Relaxed structures: ZrPd2O6

In ZrPd2O6, every Zr atom was replaced by Ti or Hf. Each began in the structure of ZrPd2O6, and the atoms and the lattice relaxed within its symmetry.

ZrPd2O6 (P-31m), relaxed in PBEsol (Quantum ESPRESSO):
{"group": "P-31m", "cell": {"a": 5.108, "c": 4.48}, "sites": [["O", "6k", 0, 0.3418, 0.2383], ["Pd", "2c", "1/3", "2/3", 0], ["Zr", "1b", 0, 0, 0.5]]}

ZrPd2O6 (P-31m), relaxed in LDA (VASP):
{"group": "P-31m", "cell": {"a": 5.062, "c": 4.431}, "sites": [["O", "6k", 0, 0.3427, 0.2367], ["Pd", "2c", "1/3", "2/3", 0], ["Zr", "1b", 0, 0, 0.5]]}

ZrPd2O6 (P-31m), relaxed in MS2 (VASP):
{"group": "P-31m", "cell": {"a": 5.09, "c": 4.529}, "sites": [["O", "6k", 0, 0.3426, 0.2368], ["Pd", "2c", "1/3", "2/3", 0], ["Zr", "1b", 0, 0, 0.5]]}

ZrPd2O6 (P-31m), relaxed in mBEEF (VASP):
{"group": "P-31m", "cell": {"a": 5.082, "c": 4.543}, "sites": [["O", "6k", 0, 0.3426, 0.2354], ["Pd", "2c", "1/3", "2/3", 0], ["Zr", "1b", 0, 0, 0.5]]}

ZrPd2O6 (P-31m), relaxed in vdW-DF (SIESTA):
{"group": "P-31m", "cell": {"a": 5.223, "c": 4.559}, "sites": [["O", "6k", 0, 0.3418, 0.2407], ["Pd", "2c", "1/3", "2/3", 0], ["Zr", "1b", 0, 0, 0.5]]}

TiPd2O6 (P-31m), relaxed in PBEsol (Quantum ESPRESSO):
{"group": "P-31m", "cell": {"a": 5.042, "c": 4.215}, "sites": [["O", "6k", 0, 0.3315, 0.2513], ["Pd", "2c", "1/3", "2/3", 0], ["Ti", "1b", 0, 0, 0.5]]}

TiPd2O6 (P-31m), relaxed in MS2 (VASP):
{"group": "P-31m", "cell": {"a": 5.025, "c": 4.264}, "sites": [["O", "6k", 0, 0.3327, 0.2495], ["Pd", "2c", "1/3", "2/3", 0], ["Ti", "1b", 0, 0, 0.5]]}

TiPd2O6 (P-31m), relaxed in mBEEF (VASP):
{"group": "P-31m", "cell": {"a": 5.011, "c": 4.284}, "sites": [["O", "6k", 0, 0.3324, 0.2481], ["Pd", "2c", "1/3", "2/3", 0], ["Ti", "1b", 0, 0, 0.5]]}

TiPd2O6 (P-31m), relaxed in vdW-DF (SIESTA):
{"group": "P-31m", "cell": {"a": 5.156, "c": 4.304}, "sites": [["O", "6k", 0, 0.3309, 0.2529], ["Pd", "2c", "1/3", "2/3", 0], ["Ti", "1b", 0, 0, 0.5]]}

HfPd2O6 (P-31m), relaxed in PBEsol (Quantum ESPRESSO) (doubtful: two programs disagree under PBEsol):
{"group": "P-31m", "cell": {"a": 5.099, "c": 4.451}, "sites": [["Hf", "1b", 0, 0, 0.5], ["O", "6k", 0, 0.3411, 0.2401], ["Pd", "2c", "1/3", "2/3", 0]]}

HfPd2O6 (P-31m), relaxed in LDA (VASP):
{"group": "P-31m", "cell": {"a": 5.05, "c": 4.383}, "sites": [["Hf", "1b", 0, 0, 0.5], ["O", "6k", 0, 0.341, 0.2393], ["Pd", "2c", "1/3", "2/3", 0]]}

HfPd2O6 (P-31m), relaxed in MS2 (VASP):
{"group": "P-31m", "cell": {"a": 5.075, "c": 4.471}, "sites": [["Hf", "1b", 0, 0, 0.5], ["O", "6k", 0, 0.3406, 0.2396], ["Pd", "2c", "1/3", "2/3", 0]]}

HfPd2O6 (P-31m), relaxed in mBEEF (VASP):
{"group": "P-31m", "cell": {"a": 5.065, "c": 4.484}, "sites": [["Hf", "1b", 0, 0, 0.5], ["O", "6k", 0, 0.3403, 0.2384], ["Pd", "2c", "1/3", "2/3", 0]]}

HfPd2O6 (P-31m), relaxed in vdW-DF (SIESTA):
{"group": "P-31m", "cell": {"a": 5.21, "c": 4.532}, "sites": [["Hf", "1b", 0, 0, 0.5], ["O", "6k", 0, 0.3406, 0.2427], ["Pd", "2c", "1/3", "2/3", 0]]}

TiPd2O6 (P-31m), held on the lattice of ZrPd2O6, relaxed in HSE06 (VASP):
{"group": "P-31m", "cell": {"a": 5.06, "c": 4.529}, "sites": [["O", "6k", 0, 0.3317, 0.2414], ["Pd", "2c", "1/3", "2/3", 0], ["Ti", "1b", 0, 0, 0.5]]}

TiPd2O6 (P-31m), held on the lattice of ZrPd2O6, relaxed in PBEsol (Quantum ESPRESSO):
{"group": "P-31m", "cell": {"a": 5.108, "c": 4.48}, "sites": [["O", "6k", 0, 0.3304, 0.2452], ["Pd", "2c", "1/3", "2/3", 0], ["Ti", "1b", 0, 0, 0.5]]}

TiPd2O6 (P-31m), held on the lattice of ZrPd2O6, relaxed in MS2 (VASP):
{"group": "P-31m", "cell": {"a": 5.09, "c": 4.529}, "sites": [["O", "6k", 0, 0.3319, 0.2434], ["Pd", "2c", "1/3", "2/3", 0], ["Ti", "1b", 0, 0, 0.5]]}

TiPd2O6 (P-31m), held on the lattice of ZrPd2O6, relaxed in mBEEF (VASP):
{"group": "P-31m", "cell": {"a": 5.082, "c": 4.543}, "sites": [["O", "6k", 0, 0.3325, 0.242], ["Pd", "2c", "1/3", "2/3", 0], ["Ti", "1b", 0, 0, 0.5]]}

TiPd2O6 (P-31m), held on the lattice of ZrPd2O6, relaxed in vdW-DF (SIESTA):
{"group": "P-31m", "cell": {"a": 5.223, "c": 4.56}, "sites": [["O", "6k", 0, 0.3297, 0.2484], ["Pd", "2c", "1/3", "2/3", 0], ["Ti", "1b", 0, 0, 0.5]]}
